Relaxed structures: Sr2Bi3

Films of Sr2Bi3 with (001) faces were cut to different thicknesses. Each has the bulk's composition, and bare surfaces. The in-plane lattice was held at the bulk's, and all atoms relaxed.

The (001) surface of Sr2Bi3 (Pnna), 6.6 Å film, relaxed in r2SCAN:
20
Lattice="15.6681 0 0 0 6.8568 0 0 0 18.7777" pbc="T T F"
Bi 5.18 2.692 6.592
Bi 2.654 4.165 6.592
Sr 11.751 0 6.813
Bi 9.022 1.762 7.542
Bi 14.48 5.095 7.542
Sr 0.175 1.842 7.903
Sr 7.659 5.015 7.903
Bi 5.378 0.461 8.853
Bi 2.456 6.396 8.853
Sr 11.751 3.428 9.02
Sr 3.917 3.428 9.758
Bi 13.212 0.461 9.924
Bi 10.29 6.396 9.924
Sr 8.009 1.842 10.875
Sr 15.493 5.015 10.875
Bi 1.188 1.762 11.236
Bi 6.646 5.095 11.236
Sr 3.917 0 11.965
Bi 13.014 2.692 12.186
Bi 10.488 4.165 12.186

The (001) surface of Sr2Bi3 (Pnna), 6.6 Å film, relaxed in PBEsol:
20
Lattice="15.3691 0 0 0 6.7762 0 0 0 18.7777" pbc="T T F"
Bi 5.09 2.603 6.646
Bi 2.594 4.173 6.646
Sr 11.527 0 6.816
Bi 8.744 1.716 7.545
Bi 14.309 5.061 7.545
Sr 0.185 1.834 7.877
Sr 7.5 4.942 7.877
Bi 5.314 0.448 8.908
Bi 2.37 6.328 8.908
Sr 11.527 3.388 8.999
Sr 3.842 3.388 9.779
Bi 12.999 0.448 9.87
Bi 10.055 6.328 9.87
Sr 7.869 1.834 10.901
Sr 15.185 4.942 10.901
Bi 1.06 1.716 11.233
Bi 6.625 5.061 11.233
Sr 3.842 0 11.962
Bi 12.775 2.603 12.131
Bi 10.279 4.173 12.131

The (001) surface of Sr2Bi3 (Pnna), 9.9 Å film, relaxed in r2SCAN:
30
Lattice="15.6681 0 0 0 6.8568 0 0 0 22.0643" pbc="T T F"
Bi 5.219 2.77 6.565
Bi 2.615 4.087 6.565
Sr 11.751 0 6.706
Bi 9.057 1.691 7.603
Bi 14.445 5.166 7.603
Sr 0.258 1.848 7.786
Sr 7.576 5.009 7.786
Bi 5.338 0.505 8.695
Bi 2.496 6.351 8.695
Sr 11.751 3.428 9.246
Bi 13.338 0.318 9.72
Bi 10.164 6.538 9.72
Sr 3.917 3.428 9.875
Bi 1.023 1.714 11.032
Sr 7.708 1.714 11.032
Sr 0.127 5.143 11.032
Bi 6.811 5.143 11.032
Sr 3.917 0 12.19
Bi 13.338 3.11 12.344
Bi 10.164 3.747 12.344
Sr 11.751 0 12.819
Bi 5.338 2.923 13.369
Bi 2.496 3.934 13.369
Sr 0.258 1.581 14.279
Sr 7.576 5.276 14.279
Bi 9.057 1.738 14.461
Bi 14.445 5.119 14.461
Sr 11.751 3.428 15.358
Bi 5.219 0.658 15.5
Bi 2.615 6.198 15.5

The (001) surface of Sr2Bi3 (Pnna), 9.9 Å film, relaxed in PBEsol:
30
Lattice="15.3691 0 0 0 6.7762 0 0 0 22.0643" pbc="T T F"
Bi 5.126 2.686 6.641
Bi 2.559 4.09 6.641
Sr 11.527 0 6.794
Bi 8.79 1.639 7.659
Bi 14.264 5.137 7.659
Sr 0.209 1.849 7.771
Sr 7.475 4.928 7.771
Bi 5.281 0.458 8.776
Bi 2.404 6.318 8.776
Sr 11.527 3.388 9.235
Bi 13.108 0.373 9.791
Bi 9.945 6.403 9.791
Sr 3.842 3.388 9.89
Bi 0.909 1.694 11.032
Sr 7.59 1.694 11.032
Sr 0.094 5.082 11.032
Bi 6.776 5.082 11.032
Sr 3.842 0 12.174
Bi 13.108 3.015 12.273
Bi 9.945 3.761 12.273
Sr 11.527 0 12.829
Bi 5.281 2.93 13.288
Bi 2.404 3.846 13.288
Sr 0.209 1.539 14.293
Sr 7.475 5.237 14.293
Bi 8.79 1.749 14.405
Bi 14.264 5.027 14.405
Sr 11.527 3.388 15.27
Bi 5.126 0.702 15.423
Bi 2.559 6.074 15.423

The (001) surface of Sr2Bi3 (Pnna), 13.1 Å film, relaxed in r2SCAN:
40
Lattice="15.6681 0 0 0 6.8568 0 0 0 25.3509" pbc="T T F"
Bi 5.216 2.736 6.463
Bi 2.618 4.121 6.463
Sr 11.751 0 6.641
Bi 9.062 1.679 7.551
Bi 14.441 5.177 7.551
Sr 0.305 1.912 7.823
Sr 7.529 4.945 7.823
Bi 5.332 0.531 8.664
Bi 2.502 6.326 8.664
Sr 11.751 3.428 9.157
Bi 13.279 0.304 9.694
Sr 3.917 3.428 9.734
Bi 10.223 6.553 9.694
Sr 7.763 1.7 10.949
Sr 0.071 5.156 10.949
Bi 1.167 1.772 11.138
Bi 6.667 5.085 11.138
Sr 3.917 0 12.216
Bi 13.271 3.033 12.212
Bi 10.231 3.823 12.212
Sr 11.751 0 13.135
Bi 5.437 3.033 13.139
Bi 2.397 3.823 13.139
Bi 9.001 1.772 14.213
Bi 14.501 5.085 14.213
Sr 15.597 1.7 14.402
Sr 7.905 5.156 14.402
Sr 11.751 3.428 15.617
Bi 5.445 0.304 15.657
Bi 2.389 6.553 15.657
Sr 3.917 3.428 16.194
Bi 13.166 0.531 16.687
Bi 10.336 6.326 16.687
Sr 8.14 1.912 17.528
Sr 15.363 4.945 17.528
Bi 1.228 1.679 17.8
Bi 6.607 5.177 17.8
Sr 3.917 0 18.71
Bi 13.05 2.736 18.888
Bi 10.452 4.121 18.888

The (001) surface of Sr2Bi3 (Pnna), 13.1 Å film, relaxed in PBEsol:
40
Lattice="15.3691 0 0 0 6.7762 0 0 0 25.3509" pbc="T T F"
Bi 5.135 2.685 6.583
Bi 2.55 4.091 6.583
Sr 11.527 0 6.768
Bi 8.806 1.636 7.631
Bi 14.247 5.14 7.631
Sr 0.234 1.89 7.844
Sr 7.451 4.886 7.844
Bi 5.268 0.484 8.756
Bi 2.416 6.292 8.756
Sr 11.527 3.388 9.179
Bi 13.058 0.353 9.802
Sr 3.842 3.388 9.81
Bi 9.996 6.423 9.802
Sr 7.619 1.691 10.963
Sr 0.065 5.085 10.963
Bi 1.051 1.722 11.133
Bi 6.634 5.055 11.133
Sr 3.842 0 12.246
Bi 13.05 2.981 12.192
Bi 10.004 3.795 12.192
Sr 11.527 0 13.105
Bi 5.365 2.981 13.158
Bi 2.319 3.795 13.158
Bi 8.735 1.722 14.218
Bi 14.318 5.055 14.218
Sr 15.304 1.691 14.388
Sr 7.75 5.085 14.388
Bi 5.373 0.353 15.548
Sr 11.527 3.388 15.541
Bi 2.311 6.423 15.548
Sr 3.842 3.388 16.172
Bi 12.953 0.484 16.595
Bi 10.101 6.292 16.595
Sr 7.918 1.89 17.506
Sr 15.135 4.886 17.506
Bi 1.122 1.636 17.72
Bi 6.563 5.14 17.72
Sr 3.842 0 18.583
Bi 12.819 2.685 18.767
Bi 10.234 4.091 18.767
